Relaxed structures: C6H8N8O8

Hydrostatic pressure was applied to C6H8N8O8. The atoms and the lattice relaxed at each pressure.

C6H8N8O8 (C2/m), relaxed in HSE06+D3 (VASP):
{"group": "C2/m", "cell": {"a": 12.24, "b": 9.726, "c": 5.228, "beta": 112.24}, "sites": [["C", "4h", 0, 0.0732, 0.5], ["C", "8j", 0.0789, 0.1103, 0.3694], ["H", "4i", 0.1087, 0.5, 0.7269], ["H", "4i", 0.2444, 0, 0.1559], ["H", "8j", 0.1833, 0.4131, 0.0132], ["N", "4i", 0.1249, 0, 0.2965], ["N", "4i", 0.1831, 0.5, 0.9013], ["N", "8j", 0.1079, 0.2399, 0.2925], ["O", "8j", 0.0563, 0.3427, 0.323], ["O", "8j", 0.1842, 0.2447, 0.1894]]}

C6H8N8O8 (C2/m), relaxed in rVV10 (our DFT code):
{"group": "C2/m", "cell": {"a": 12.266, "b": 9.799, "c": 5.168, "beta": 113.44}, "sites": [["C", "4h", 0, 0.0732, 0.5], ["C", "8j", 0.079, 0.1105, 0.3688], ["H", "4i", 0.1061, 0.5, 0.7101], ["H", "4i", 0.2449, 0, 0.1562], ["H", "8j", 0.1797, 0.4127, 0.0085], ["N", "4i", 0.1255, 0, 0.2948], ["N", "4i", 0.1805, 0.5, 0.895], ["N", "8j", 0.108, 0.2405, 0.2907], ["O", "8j", 0.0551, 0.3444, 0.3195], ["O", "8j", 0.1857, 0.2453, 0.1868]]}

C6H8N8O8 (C2/m), relaxed in r2SCAN+D3(BJ) (our DFT code):
{"group": "C2/m", "cell": {"a": 12.162, "b": 9.762, "c": 5.145, "beta": 113.44}, "sites": [["C", "4h", 0, 0.0732, 0.5], ["C", "8j", 0.0793, 0.1101, 0.3689], ["H", "4i", 0.1053, 0.5, 0.7148], ["H", "4i", 0.2457, 0, 0.1554], ["H", "8j", 0.1799, 0.4132, 0.0104], ["N", "4i", 0.1258, 0, 0.2954], ["N", "4i", 0.1802, 0.5, 0.8974], ["N", "8j", 0.1085, 0.2394, 0.2906], ["O", "8j", 0.0565, 0.3423, 0.3203], ["O", "8j", 0.1853, 0.2435, 0.187]]}

C6H8N8O8 (C2/m), at 1.5 GPa, relaxed in HSE06+D3 (VASP):
{"group": "C2/m", "cell": {"a": 12.16, "b": 9.669, "c": 5.05, "beta": 114.52}, "sites": [["C", "4h", 0, 0.0736, 0.5], ["C", "8j", 0.0798, 0.1109, 0.7885], ["H", "4i", 0.1086, 0.5, 0.5018], ["H", "4i", 0.2418, 0, 0.3338], ["H", "8j", 0.1847, 0.4123, 0.3507], ["N", "4i", 0.1261, 0, 0.9539], ["N", "4i", 0.1846, 0.5, 0.4653], ["N", "8j", 0.1095, 0.2406, 0.9257], ["O", "8j", 0.0615, 0.3453, 0.7911], ["O", "8j", 0.1825, 0.2434, 0.1855]]}

C6H8N8O8 (C2/m), at 1.5 GPa, relaxed in rVV10 (our DFT code):
{"group": "C2/m", "cell": {"a": 11.928, "b": 9.758, "c": 5.035, "beta": 113.71}, "sites": [["C", "4h", 0, 0.0735, 0.5], ["C", "8j", 0.0801, 0.1108, 0.7892], ["H", "4i", 0.1052, 0.5, 0.5043], ["H", "4i", 0.2422, 0, 0.3359], ["H", "8j", 0.1823, 0.412, 0.3468], ["N", "4i", 0.127, 0, 0.9565], ["N", "4i", 0.1826, 0.5, 0.4632], ["N", "8j", 0.1094, 0.2408, 0.9275], ["O", "8j", 0.0606, 0.3467, 0.7923], ["O", "8j", 0.1836, 0.2431, 0.1919]]}

C6H8N8O8 (C2/m), at 1.5 GPa, relaxed in r2SCAN+D3(BJ) (our DFT code):
{"group": "C2/m", "cell": {"a": 11.819, "b": 9.722, "c": 5.005, "beta": 113.81}, "sites": [["C", "4h", 0, 0.0735, 0.5], ["C", "8j", 0.0804, 0.1105, 0.79], ["H", "4i", 0.1036, 0.5, 0.4943], ["H", "4i", 0.2435, 0, 0.3383], ["H", "8j", 0.1833, 0.4125, 0.3446], ["N", "4i", 0.1273, 0, 0.9569], ["N", "4i", 0.1824, 0.5, 0.4591], ["N", "8j", 0.11, 0.2397, 0.9289], ["O", "8j", 0.0623, 0.3446, 0.7941], ["O", "8j", 0.1832, 0.2416, 0.1911]]}

C6H8N8O8 (C2/m), at 3 GPa, relaxed in HSE06+D3 (VASP):
{"group": "C2/m", "cell": {"a": 11.767, "b": 9.628, "c": 4.955, "beta": 113.2}, "sites": [["C", "4h", 0, 0.0739, 0.5], ["C", "8j", 0.0808, 0.1112, 0.7891], ["H", "4i", 0.106, 0.5, 0.4966], ["H", "4i", 0.2416, 0, 0.3348], ["H", "8j", 0.1867, 0.4117, 0.3471], ["N", "4i", 0.1277, 0, 0.9551], ["N", "4i", 0.1852, 0.5, 0.4617], ["N", "8j", 0.1104, 0.2411, 0.9278], ["O", "8j", 0.0644, 0.347, 0.7926], ["O", "8j", 0.1818, 0.2426, 0.191]]}

C6H8N8O8 (C2/m), at 3 GPa, relaxed in rVV10 (our DFT code):
{"group": "C2/m", "cell": {"a": 11.572, "b": 9.728, "c": 4.942, "beta": 112.4}, "sites": [["C", "4h", 0, 0.0737, 0.5], ["C", "8j", 0.0813, 0.1111, 0.7894], ["H", "4i", 0.1027, 0.5, 0.4984], ["H", "4i", 0.2421, 0, 0.337], ["H", "8j", 0.1845, 0.4115, 0.3428], ["N", "4i", 0.1289, 0, 0.9573], ["N", "4i", 0.1834, 0.5, 0.4591], ["N", "8j", 0.1105, 0.241, 0.9294], ["O", "8j", 0.064, 0.3479, 0.7937], ["O", "8j", 0.1824, 0.2419, 0.1976]]}

C6H8N8O8 (C2/m), at 4.5 GPa, relaxed in HSE06+D3 (VASP):
{"group": "C2/m", "cell": {"a": 11.505, "b": 9.599, "c": 4.867, "beta": 112.08}, "sites": [["C", "4h", 0, 0.0741, 0.5], ["C", "8j", 0.0818, 0.1115, 0.7897], ["H", "4i", 0.1047, 0.5, 0.4969], ["H", "4i", 0.2413, 0, 0.3361], ["H", "8j", 0.1872, 0.4113, 0.3436], ["N", "4i", 0.1292, 0, 0.9564], ["N", "4i", 0.1854, 0.5, 0.4592], ["N", "8j", 0.1112, 0.2414, 0.9296], ["O", "8j", 0.0659, 0.3479, 0.7941], ["O", "8j", 0.1814, 0.2422, 0.1956]]}

C6H8N8O8 (C2/m), at 4.5 GPa, relaxed in rVV10 (our DFT code):
{"group": "C2/m", "cell": {"a": 11.317, "b": 9.702, "c": 4.862, "beta": 111.37}, "sites": [["C", "4h", 0, 0.0738, 0.5], ["C", "8j", 0.0825, 0.1112, 0.7897], ["H", "4i", 0.1001, 0.5, 0.4916], ["H", "4i", 0.2429, 0, 0.3373], ["H", "8j", 0.1861, 0.4111, 0.3394], ["N", "4i", 0.1308, 0, 0.9582], ["N", "4i", 0.1835, 0.5, 0.4555], ["N", "8j", 0.1114, 0.2411, 0.931], ["O", "8j", 0.0663, 0.3488, 0.795], ["O", "8j", 0.1815, 0.241, 0.2024]]}

C6H8N8O8 (C2/m), at 4.5 GPa, relaxed in r2SCAN+D3(BJ) (our DFT code):
{"group": "C2/m", "cell": {"a": 11.223, "b": 9.656, "c": 4.832, "beta": 111.47}, "sites": [["C", "4h", 0, 0.0739, 0.5], ["C", "8j", 0.0826, 0.111, 0.7908], ["H", "4i", 0.0987, 0.5, 0.483], ["H", "4i", 0.2443, 0, 0.3392], ["H", "8j", 0.1869, 0.4115, 0.3378], ["N", "4i", 0.1308, 0, 0.959], ["N", "4i", 0.1832, 0.5, 0.4523], ["N", "8j", 0.1118, 0.2404, 0.9325], ["O", "8j", 0.0676, 0.3471, 0.7966], ["O", "8j", 0.1812, 0.2402, 0.2013]]}

C6H8N8O8 (C2/m), at 6 GPa, relaxed in HSE06+D3 (VASP):
{"group": "C2/m", "cell": {"a": 11.283, "b": 9.572, "c": 4.801, "beta": 111.22}, "sites": [["C", "4h", 0, 0.0742, 0.5], ["C", "8j", 0.0826, 0.1117, 0.7901], ["H", "4i", 0.103, 0.5, 0.4956], ["H", "4i", 0.2414, 0, 0.3363], ["H", "8j", 0.1879, 0.4109, 0.3413], ["N", "4i", 0.1305, 0, 0.9573], ["N", "4i", 0.1853, 0.5, 0.4573], ["N", "8j", 0.1118, 0.2416, 0.9312], ["O", "8j", 0.0676, 0.3489, 0.7952], ["O", "8j", 0.1809, 0.2417, 0.1997]]}

C6H8N8O8 (C2/m), at 6 GPa, relaxed in r2SCAN+D3(BJ) (our DFT code):
{"group": "C2/m", "cell": {"a": 11.05, "b": 9.63, "c": 4.755, "beta": 110.47}, "sites": [["C", "4h", 0, 0.074, 0.5], ["C", "8j", 0.0836, 0.1112, 0.7907], ["H", "4i", 0.0994, 0.5, 0.4921], ["H", "4i", 0.2427, 0, 0.342], ["H", "8j", 0.1856, 0.4112, 0.3342], ["N", "4i", 0.1322, 0, 0.9598], ["N", "4i", 0.1831, 0.5, 0.4511], ["N", "8j", 0.1123, 0.2406, 0.9337], ["O", "8j", 0.0685, 0.3478, 0.7977], ["O", "8j", 0.1806, 0.2399, 0.205]]}
